Relaxed structures: ScVO4

In ScVO4, one V atom in 4 was replaced by Mn, Cd or Pb. All runs used one cell of 24 atoms, in which the atoms and the lattice relaxed.

Mn substituting for V in ScVO4 (I41/a), 1 in 4, spin-polarized, relaxed in r2SCAN:
24
Lattice="-2.4157 2.4182 -5.3194 2.4157 -2.4182 -5.3194 -4.8402 -4.8453 0" pbc="T T T"
O -1.155 -0.781 -8.856
O -3.655 -4.062 -8.845
Mn -2.422 -4.843 -7.972
Sc -4.838 -2.425 -7.958
O -3.21 -6.075 -7.103
O -1.634 -3.611 -7.103
O -3.201 -1.271 -7.108
O -1.635 1.266 -7.108
O -4.066 -3.568 -6.178
O -0.783 -1.28 -6.199
V -0.013 -4.831 -5.324
Sc -7.242 -2.434 -5.319
Sc -2.434 -2.415 -5.319
V 0.008 -0.01 -5.324
O -3.564 -0.768 -4.461
O -1.271 0.763 -4.461
O -3.563 -5.629 -4.442
O -1.282 -4.058 -4.442
O -3.605 -3.206 -3.526
O -1.265 -1.642 -3.537
V -0.002 -2.42 -2.659
Sc -2.418 -0.002 -2.681
O -3.195 -3.701 -0.859
O -1.637 -1.143 -0.88

Mn substituting for V in ScVO4 (I41/a), 1 in 4, spin-polarized, relaxed in PBEsol:
24
Lattice="-2.4087 2.4111 -5.2837 2.4087 -2.4111 -5.2837 -4.8252 -4.8301 0" pbc="T T T"
O -3.646 -4.047 -8.792
O -1.146 -0.779 -8.805
Mn -2.415 -4.828 -7.919
Sc -4.823 -2.417 -7.903
O -3.191 -1.272 -7.054
O -1.63 1.268 -7.054
O -3.201 -6.058 -7.048
O -1.628 -3.598 -7.048
O -0.781 -1.281 -6.166
O -4.053 -3.55 -6.141
V -0.013 -4.815 -5.288
Sc -7.219 -2.428 -5.284
Sc -2.427 -2.406 -5.284
V 0.009 -0.011 -5.288
O -3.546 -5.612 -4.405
O -1.283 -4.044 -4.405
O -3.548 -0.766 -4.425
O -1.273 0.762 -4.425
O -3.592 -3.198 -3.509
O -1.266 -1.636 -3.521
Sc -2.411 -0.002 -2.664
V -0.002 -2.413 -2.642
O -3.185 -3.695 -0.858
O -1.632 -1.134 -0.882

Mn substituting for V in ScVO4 (I41/a), 1 in 4, spin-polarized, relaxed in r2SCAN+rVV10:
24
Lattice="-2.4093 2.4125 -5.2944 2.4093 -2.4125 -5.2944 -4.8301 -4.8363 0" pbc="T T T"
O -3.648 -4.053 -8.808
O -1.152 -0.782 -8.82
Mn -2.418 -4.833 -7.933
Sc -4.827 -2.421 -7.921
V -2.412 -0.003 -7.94
O -3.208 -6.063 -7.063
O -1.628 -3.604 -7.063
O -3.196 -1.269 -7.07
O -1.628 1.263 -7.07
O -4.055 -3.561 -6.154
O -0.784 -1.278 -6.176
V -0.014 -4.82 -5.301
Sc -7.225 -2.431 -5.294
Sc -2.43 -2.411 -5.294
V 0.009 -0.011 -5.301
O -3.555 -5.62 -4.416
O -1.28 -4.047 -4.416
O -3.557 -0.769 -4.436
O -1.268 0.763 -4.436
O -3.597 -3.202 -3.514
O -1.263 -1.637 -3.525
Sc -2.412 -0.003 -2.667
O -3.191 -3.694 -0.86
O -1.631 -1.14 -0.881

Mn substituting for V in ScVO4 (I41/a), 1 in 4, spin-polarized, relaxed in HSE06:
24
Lattice="-2.4114 2.4119 -5.3332 2.4114 -2.4119 -5.3332 -4.824 -4.8251 0" pbc="T T T"
O -3.642 -4.053 -8.861
O -1.153 -0.77 -8.868
Mn -2.412 -4.825 -7.997
Sc -4.824 -2.413 -7.978
O -3.186 -6.052 -7.133
O -1.639 -3.597 -7.133
O -3.182 -1.261 -7.136
O -1.642 1.26 -7.136
O -4.062 -3.557 -6.186
O -0.77 -1.271 -6.203
V -0.008 -4.815 -5.334
Sc -7.221 -2.42 -5.333
Sc -2.426 -2.406 -5.333
V 0.007 -0.009 -5.334
O -3.554 -5.6 -4.464
O -1.271 -4.05 -4.464
O -3.557 -0.756 -4.481
O -1.266 0.755 -4.481
O -3.594 -3.185 -3.528
O -1.259 -1.643 -3.535
V 0 -2.412 -2.668
Sc -2.412 0 -2.688
O -3.174 -3.681 -0.852
O -1.642 -1.142 -0.87

Cd substituting for V in ScVO4 (I41/a), 1 in 4, spin-polarized, relaxed in r2SCAN:
24
Lattice="-2.6595 2.8256 -5.1824 2.6829 -2.8202 -5.1917 -4.7564 -5.0508 0.0135" pbc="T T T"
O -3.395 -2.612 -9.26
O -3.946 -3.897 -8.837
O -1.129 -0.654 -8.674
V -2.444 0.07 -7.791
Cd -2.111 -5.205 -7.611
Sc -0.064 -2.224 -7.636
O -1.881 1.474 -6.955
O -3.423 -1.075 -6.821
O -1.396 -3.383 -6.719
O 1.599 -1.815 -6.647
O -4.079 -3.52 -6.092
O -0.924 -0.885 -6.072
Sc -2.348 -2.387 -5.325
V -4.707 -0.196 -5.288
V -4.933 -4.67 -5.139
O -3.755 -5.385 -4.169
O -3.509 -0.79 -4.205
O -1.379 1.203 -4.21
O -0.871 -2.256 -3.745
O -3.042 -3.406 -3.552
Sc -2.349 -5.164 -2.563
O -3.167 -4.097 -0.927
O -1.688 -1.552 -0.747
Sc -0.094 -0.126 -0.181

Cd substituting for V in ScVO4 (I41/a), 1 in 4, spin-polarized, relaxed in PBEsol:
24
Lattice="-2.6606 2.8294 -5.1534 2.6756 -2.8217 -5.157 -4.728 -5.0341 0.0107" pbc="T T T"
O -3.375 -2.617 -9.203
O -3.952 -3.878 -8.787
O -1.122 -0.65 -8.628
V -2.433 0.07 -7.738
Cd -2.052 -5.209 -7.555
Sc -0.068 -2.206 -7.589
O -1.876 1.481 -6.91
O -3.424 -1.064 -6.769
O -1.391 -3.372 -6.676
O 1.593 -1.806 -6.602
O -4.065 -3.49 -6.069
O -0.936 -0.881 -6.043
Sc -2.351 -2.385 -5.281
V -4.675 -0.19 -5.262
V -4.926 -4.633 -5.122
O -3.476 -0.777 -4.168
O -1.398 1.211 -4.186
O -3.749 -5.359 -4.142
O -0.858 -2.268 -3.73
O -3.036 -3.413 -3.546
Sc -2.334 -5.139 -2.556
O -3.15 -4.096 -0.915
O -1.679 -1.537 -0.746
Sc -0.092 -0.128 -0.181

Cd substituting for V in ScVO4 (I41/a), 1 in 4, spin-polarized, relaxed in r2SCAN+rVV10:
24
Lattice="-2.6343 2.7836 -5.1655 2.6666 -2.7883 -5.1849 -4.7662 -5.0291 0.0126" pbc="T T T"
O -3.387 -2.596 -9.231
O -3.917 -3.892 -8.812
O -1.123 -0.665 -8.657
V -2.431 0.056 -7.762
Cd -2.141 -5.176 -7.619
Sc -0.059 -2.244 -7.622
O -1.862 1.455 -6.925
O -3.42 -1.086 -6.797
O -1.407 -3.381 -6.707
O 1.588 -1.785 -6.634
O -4.075 -3.527 -6.079
O -0.928 -0.899 -6.067
Sc -2.351 -2.389 -5.312
V -4.69 -0.2 -5.28
V -4.928 -4.68 -5.129
O -3.744 -5.402 -4.169
O -3.494 -0.795 -4.194
O -1.358 1.172 -4.194
O -0.897 -2.22 -3.721
O -3.056 -3.402 -3.552
Sc -2.362 -5.137 -2.553
O -3.181 -4.057 -0.926
O -1.695 -1.516 -0.764
Sc -0.092 -0.11 -0.168

Pb substituting for V in ScVO4 (I41/a), 1 in 4, spin-polarized, relaxed in r2SCAN:
24
Lattice="-2.5147 2.4995 -5.3132 2.5147 -2.4995 -5.3132 -4.937 -4.9076 0" pbc="T T T"
O -4.009 -3.99 -8.975
O -1.172 -0.789 -8.838
Sc 0.023 -2.477 -7.936
O -3.275 -1.214 -7.095
O -1.708 1.26 -7.095
O -3.352 -6.461 -6.99
O -1.539 -3.4 -6.99
O -4.096 -3.662 -6.253
O -0.832 -1.17 -6.147
V -4.941 -4.861 -5.302
Sc 2.456 -2.511 -5.338
Sc -2.41 -2.442 -5.338
V -4.979 0 -5.302
O -3.755 -5.728 -4.407
O -1.136 -4.133 -4.407
O -3.757 -0.857 -4.396
O -1.226 0.902 -4.396
O -3.396 -3.372 -3.661
O -1.296 -1.664 -3.525
Sc -2.445 -4.93 -2.666
V 0.023 -2.477 -2.689
Pb -4.96 -2.431 -2.681
O -3.309 -3.699 -0.94
O -1.637 -1.284 -0.834

Pb substituting for V in ScVO4 (I41/a), 1 in 4, spin-polarized, relaxed in PBEsol:
24
Lattice="-2.5139 2.5054 -5.2856 2.5139 -2.5054 -5.2856 -4.8791 -4.8627 0" pbc="T T T"
V -2.472 -2.497 -10.507
O -3.873 -3.893 -8.987
O -1.138 -0.804 -8.782
Sc 0.037 -2.468 -7.925
O -3.231 -1.202 -7.065
O -1.722 1.276 -7.065
O -1.509 -3.342 -6.936
O 1.583 -1.595 -6.936
O -4.05 -3.651 -6.257
O -0.799 -1.122 -6.09
Sc 2.466 -2.533 -5.28
Sc -2.392 -2.404 -5.28
V -4.847 -4.797 -5.222
O -3.662 -5.767 -4.381
O -1.143 -4.032 -4.381
O -3.711 -0.845 -4.365
O -1.243 0.919 -4.365
O -3.445 -3.401 -3.701
O -1.301 -1.628 -3.497
Sc -2.402 -4.9 -2.708
V 0.037 -2.468 -2.703
Pb -4.916 -2.394 -2.649
O -3.269 -3.643 -0.971
O -1.64 -1.309 -0.804

Pb substituting for V in ScVO4 (I41/a), 1 in 4, spin-polarized, relaxed in r2SCAN+rVV10:
24
Lattice="-2.508 2.4921 -5.2904 2.508 -2.4921 -5.2904 -4.925 -4.8944 0" pbc="T T T"
O -3.99 -3.971 -8.946
O -1.166 -0.792 -8.802
Sc 0.023 -2.47 -7.906
O -3.269 -1.213 -7.06
O -1.702 1.258 -7.06
O -3.347 -6.441 -6.955
O -1.532 -3.393 -6.955
O -4.084 -3.654 -6.232
O -0.832 -1.165 -6.127
V -4.927 -4.85 -5.277
Sc 2.452 -2.507 -5.313
Sc -2.407 -2.432 -5.313
V -4.969 0 -5.277
O -3.747 -5.724 -4.382
O -1.133 -4.109 -4.382
O -3.745 -0.856 -4.374
O -1.226 0.901 -4.374
O -3.398 -3.37 -3.655
O -1.296 -1.655 -3.512
Sc -2.44 -4.917 -2.656
V 0.023 -2.47 -2.678
Pb -4.948 -2.425 -2.667
O -3.304 -3.687 -0.942
O -1.631 -1.283 -0.836
